Relaxed structures: PbCdSn2Se4

Shear strain was applied to PbCdSn2Se4 between [100] and [010]. The strain is the decrease of the right angle between them, in hundredths of a radian. Indices refer to the conventional cell of the ordered crystal (Pmmm). On the tetragonal axes of the simpler crystal in which Cd and Pb aren't told apart, [010] is of the type <001> and [100] is of the type <100>. Only the atoms relaxed in the strained cells.

PbCdSn2Se4 (Pmmm), relaxed in N12 (VASP):
{"group": "Pmmm", "cell": {"a": 4.174, "b": 6.005, "c": 8.373}, "sites": [["Cd", "1a", 0, 0, 0], ["Pb", "1c", 0, 0, 0.5], ["Se", "1e", 0, 0.5, 0], ["Se", "1g", 0, 0.5, 0.5], ["Se", "2s", 0.5, 0, 0.2286], ["Sn", "2t", 0.5, 0.5, 0.2448]]}

PbCdSn2Se4 (Pmmm), relaxed in AM05 (VASP):
{"group": "Pmmm", "cell": {"a": 4.166, "b": 5.983, "c": 8.349}, "sites": [["Cd", "1a", 0, 0, 0], ["Pb", "1c", 0, 0, 0.5], ["Se", "1e", 0, 0.5, 0], ["Se", "1g", 0, 0.5, 0.5], ["Se", "2s", 0.5, 0, 0.229], ["Sn", "2t", 0.5, 0.5, 0.2453]]}

PbCdSn2Se4 (Pmmm), relaxed in LAK (VASP):
{"group": "Pmmm", "cell": {"a": 4.288, "b": 6.188, "c": 8.652}, "sites": [["Cd", "1a", 0, 0, 0], ["Pb", "1c", 0, 0, 0.5], ["Se", "1e", 0, 0.5, 0], ["Se", "1g", 0, 0.5, 0.5], ["Se", "2s", 0.5, 0, 0.2285], ["Sn", "2t", 0.5, 0.5, 0.2438]]}

PbCdSn2Se4 (Pmmm), relaxed in sX-LDA (VASP):
{"group": "Pmmm", "cell": {"a": 4.142, "b": 5.941, "c": 8.335}, "sites": [["Cd", "1a", 0, 0, 0], ["Pb", "1c", 0, 0, 0.5], ["Se", "1e", 0, 0.5, 0], ["Se", "1g", 0, 0.5, 0.5], ["Se", "2s", 0.5, 0, 0.2299], ["Sn", "2t", 0.5, 0.5, 0.2447]]}

PbCdSn2Se4 (Pmmm), relaxed in LDA (CP2K):
{"group": "Pmmm", "cell": {"a": 4.123, "b": 5.898, "c": 8.242}, "sites": [["Cd", "1a", 0, 0, 0], ["Pb", "1c", 0, 0, 0.5], ["Se", "1e", 0, 0.5, 0], ["Se", "1g", 0, 0.5, 0.5], ["Se", "2s", 0.5, 0, 0.2314], ["Sn", "2t", 0.5, 0.5, 0.2465]]}

PbCdSn2Se4 (Pmmm), +1.12% shear strain between [100] and [010], relaxed in r2SCAN (our DFT code):
{"group": "P2/m", "cell": {"a": 4.196, "b": 8.435, "c": 6.034, "beta": 90.64}, "sites": [["Cd", "1a", 0, 0, 0], ["Pb", "1b", 0, 0.5, 0], ["Se", "1c", 0, 0, 0.5], ["Se", "1f", 0, 0.5, 0.5], ["Se", "2j", 0.5, 0.2288, 0], ["Sn", "2l", 0.5, 0.2448, 0.5]]}

PbCdSn2Se4 (Pmmm), +1.12% shear strain between [100] and [010], relaxed in PBEsol (our DFT code):
{"group": "P2/m", "cell": {"a": 4.154, "b": 8.328, "c": 5.965, "beta": 90.64}, "sites": [["Cd", "1a", 0, 0, 0], ["Pb", "1b", 0, 0.5, 0], ["Se", "1c", 0, 0, 0.5], ["Se", "1f", 0, 0.5, 0.5], ["Se", "2j", 0.5, 0.2286, 0], ["Sn", "2l", 0.5, 0.2455, 0.5]]}

PbCdSn2Se4 (Pmmm), +1.12% shear strain between [100] and [010], relaxed in N12 (VASP):
{"group": "P2/m", "cell": {"a": 4.174, "b": 8.372, "c": 6.005, "beta": 90.64}, "sites": [["Cd", "1a", 0, 0, 0], ["Pb", "1b", 0, 0.5, 0], ["Se", "1c", 0, 0, 0.5], ["Se", "1f", 0, 0.5, 0.5], ["Se", "2j", 0.5, 0.2286, 0], ["Sn", "2l", 0.5, 0.2448, 0.5]]}

PbCdSn2Se4 (Pmmm), +1.12% shear strain between [100] and [010], relaxed in LAK (VASP):
{"group": "P2/m", "cell": {"a": 4.288, "b": 8.651, "c": 6.188, "beta": 90.64}, "sites": [["Cd", "1a", 0, 0, 0], ["Pb", "1b", 0, 0.5, 0], ["Se", "1c", 0, 0, 0.5], ["Se", "1f", 0, 0.5, 0.5], ["Se", "2j", 0.5, 0.2286, 0], ["Sn", "2l", 0.5, 0.2439, 0.5]]}

PbCdSn2Se4 (Pmmm), +1.12% shear strain between [100] and [010], relaxed in sX-LDA (VASP):
{"group": "P2/m", "cell": {"a": 4.147, "b": 8.335, "c": 5.942, "beta": 90.64}, "sites": [["Cd", "1a", 0, 0, 0], ["Pb", "1b", 0, 0.5, 0], ["Se", "1c", 0, 0, 0.5], ["Se", "1f", 0, 0.5, 0.5], ["Se", "2j", 0.5, 0.2298, 0], ["Sn", "2l", 0.5, 0.2447, 0.5]]}

PbCdSn2Se4 (Pmmm), +1.12% shear strain between [100] and [010], relaxed in LDA (CP2K):
{"group": "P2/m", "cell": {"a": 4.123, "b": 8.242, "c": 5.897, "beta": 90.64}, "sites": [["Cd", "1a", 0, 0, 0], ["Pb", "1b", 0, 0.5, 0], ["Se", "1c", 0, 0, 0.5], ["Se", "1f", 0, 0.5, 0.5], ["Se", "2j", 0.5, 0.2314, 0], ["Sn", "2l", 0.5, 0.2465, 0.5]]}

PbCdSn2Se4 (Pmmm), +2.25% shear strain between [100] and [010], relaxed in r2SCAN (our DFT code):
{"group": "P2/m", "cell": {"a": 4.196, "b": 8.435, "c": 6.035, "beta": 91.29}, "sites": [["Cd", "1a", 0, 0, 0], ["Pb", "1b", 0, 0.5, 0], ["Se", "1c", 0, 0, 0.5], ["Se", "1f", 0, 0.5, 0.5], ["Se", "2j", 0.5, 0.2288, 0], ["Sn", "2l", 0.5, 0.2448, 0.5]]}

PbCdSn2Se4 (Pmmm), +2.25% shear strain between [100] and [010], relaxed in PBEsol (our DFT code):
{"group": "P2/m", "cell": {"a": 4.154, "b": 8.328, "c": 5.966, "beta": 91.29}, "sites": [["Cd", "1a", 0, 0, 0], ["Pb", "1b", 0, 0.5, 0], ["Se", "1c", 0, 0, 0.5], ["Se", "1f", 0, 0.5, 0.5], ["Se", "2j", 0.5, 0.2286, 0], ["Sn", "2l", 0.5, 0.2455, 0.5]]}

PbCdSn2Se4 (Pmmm), +2.25% shear strain between [100] and [010], relaxed in N12 (VASP):
{"group": "P2/m", "cell": {"a": 4.174, "b": 8.372, "c": 6.006, "beta": 91.29}, "sites": [["Cd", "1a", 0, 0, 0], ["Pb", "1b", 0, 0.5, 0], ["Se", "1c", 0, 0, 0.5], ["Se", "1f", 0, 0.5, 0.5], ["Se", "2j", 0.5, 0.2285, 0], ["Sn", "2l", 0.5, 0.2448, 0.5]]}

PbCdSn2Se4 (Pmmm), +2.25% shear strain between [100] and [010], relaxed in LAK (VASP):
{"group": "P2/m", "cell": {"a": 4.288, "b": 8.651, "c": 6.189, "beta": 91.29}, "sites": [["Cd", "1a", 0, 0, 0], ["Pb", "1b", 0, 0.5, 0], ["Se", "1c", 0, 0, 0.5], ["Se", "1f", 0, 0.5, 0.5], ["Se", "2j", 0.5, 0.2286, 0], ["Sn", "2l", 0.5, 0.244, 0.5]]}

PbCdSn2Se4 (Pmmm), +2.25% shear strain between [100] and [010], relaxed in sX-LDA (VASP):
{"group": "P2/m", "cell": {"a": 4.147, "b": 8.335, "c": 5.942, "beta": 91.29}, "sites": [["Cd", "1a", 0, 0, 0], ["Pb", "1b", 0, 0.5, 0], ["Se", "1c", 0, 0, 0.5], ["Se", "1f", 0, 0.5, 0.5], ["Se", "2j", 0.5, 0.2298, 0], ["Sn", "2l", 0.5, 0.2447, 0.5]]}

PbCdSn2Se4 (Pmmm), +2.25% shear strain between [100] and [010], relaxed in LDA (CP2K):
{"group": "P2/m", "cell": {"a": 4.123, "b": 8.242, "c": 5.898, "beta": 91.29}, "sites": [["Cd", "1a", 0, 0, 0], ["Pb", "1b", 0, 0.5, 0], ["Se", "1c", 0, 0, 0.5], ["Se", "1f", 0, 0.5, 0.5], ["Se", "2j", 0.5, 0.2314, 0], ["Sn", "2l", 0.5, 0.2464, 0.5]]}

PbCdSn2Se4 (Pmmm), +3.38% shear strain between [100] and [010], relaxed in r2SCAN (our DFT code):
{"group": "P2/m", "cell": {"a": 4.196, "b": 8.435, "c": 6.035, "beta": 91.94}, "sites": [["Cd", "1a", 0, 0, 0], ["Pb", "1b", 0, 0.5, 0], ["Se", "1c", 0, 0, 0.5], ["Se", "1f", 0, 0.5, 0.5], ["Se", "2j", 0.5, 0.2288, 0], ["Sn", "2l", 0.5, 0.2448, 0.5]]}

PbCdSn2Se4 (Pmmm), +3.38% shear strain between [100] and [010], relaxed in PBEsol (our DFT code):
{"group": "P2/m", "cell": {"a": 4.155, "b": 8.328, "c": 5.966, "beta": 91.94}, "sites": [["Cd", "1a", 0, 0, 0], ["Pb", "1b", 0, 0.5, 0], ["Se", "1c", 0, 0, 0.5], ["Se", "1f", 0, 0.5, 0.5], ["Se", "2j", 0.5, 0.2286, 0], ["Sn", "2l", 0.5, 0.2455, 0.5]]}

PbCdSn2Se4 (Pmmm), +3.38% shear strain between [100] and [010], relaxed in N12 (VASP):
{"group": "P2/m", "cell": {"a": 4.175, "b": 8.372, "c": 6.006, "beta": 91.94}, "sites": [["Cd", "1a", 0, 0, 0], ["Pb", "1b", 0, 0.5, 0], ["Se", "1c", 0, 0, 0.5], ["Se", "1f", 0, 0.5, 0.5], ["Se", "2j", 0.5, 0.2285, 0], ["Sn", "2l", 0.5, 0.2448, 0.5]]}

PbCdSn2Se4 (Pmmm), +3.38% shear strain between [100] and [010], relaxed in AM05 (VASP):
{"group": "P2/m", "cell": {"a": 4.167, "b": 8.349, "c": 5.984, "beta": 91.94}, "sites": [["Cd", "1a", 0, 0, 0], ["Pb", "1b", 0, 0.5, 0], ["Se", "1c", 0, 0, 0.5], ["Se", "1f", 0, 0.5, 0.5], ["Se", "2j", 0.5, 0.2289, 0], ["Sn", "2l", 0.5, 0.2453, 0.5]]}

PbCdSn2Se4 (Pmmm), +3.38% shear strain between [100] and [010], relaxed in LAK (VASP):
{"group": "P2/m", "cell": {"a": 4.289, "b": 8.651, "c": 6.189, "beta": 91.94}, "sites": [["Cd", "1a", 0, 0, 0], ["Pb", "1b", 0, 0.5, 0], ["Se", "1c", 0, 0, 0.5], ["Se", "1f", 0, 0.5, 0.5], ["Se", "2j", 0.5, 0.2281, 0], ["Sn", "2l", 0.5, 0.2439, 0.5]]}

PbCdSn2Se4 (Pmmm), +3.38% shear strain between [100] and [010], relaxed in sX-LDA (VASP):
{"group": "P2/m", "cell": {"a": 4.147, "b": 8.335, "c": 5.942, "beta": 91.94}, "sites": [["Cd", "1a", 0, 0, 0], ["Pb", "1b", 0, 0.5, 0], ["Se", "1c", 0, 0, 0.5], ["Se", "1f", 0, 0.5, 0.5], ["Se", "2j", 0.5, 0.2298, 0], ["Sn", "2l", 0.5, 0.2447, 0.5]]}

PbCdSn2Se4 (Pmmm), +3.38% shear strain between [100] and [010], relaxed in LDA (CP2K):
{"group": "P2/m", "cell": {"a": 4.124, "b": 8.242, "c": 5.898, "beta": 91.94}, "sites": [["Cd", "1a", 0, 0, 0], ["Pb", "1b", 0, 0.5, 0], ["Se", "1c", 0, 0, 0.5], ["Se", "1f", 0, 0.5, 0.5], ["Se", "2j", 0.5, 0.2314, 0], ["Sn", "2l", 0.5, 0.2464, 0.5]]}
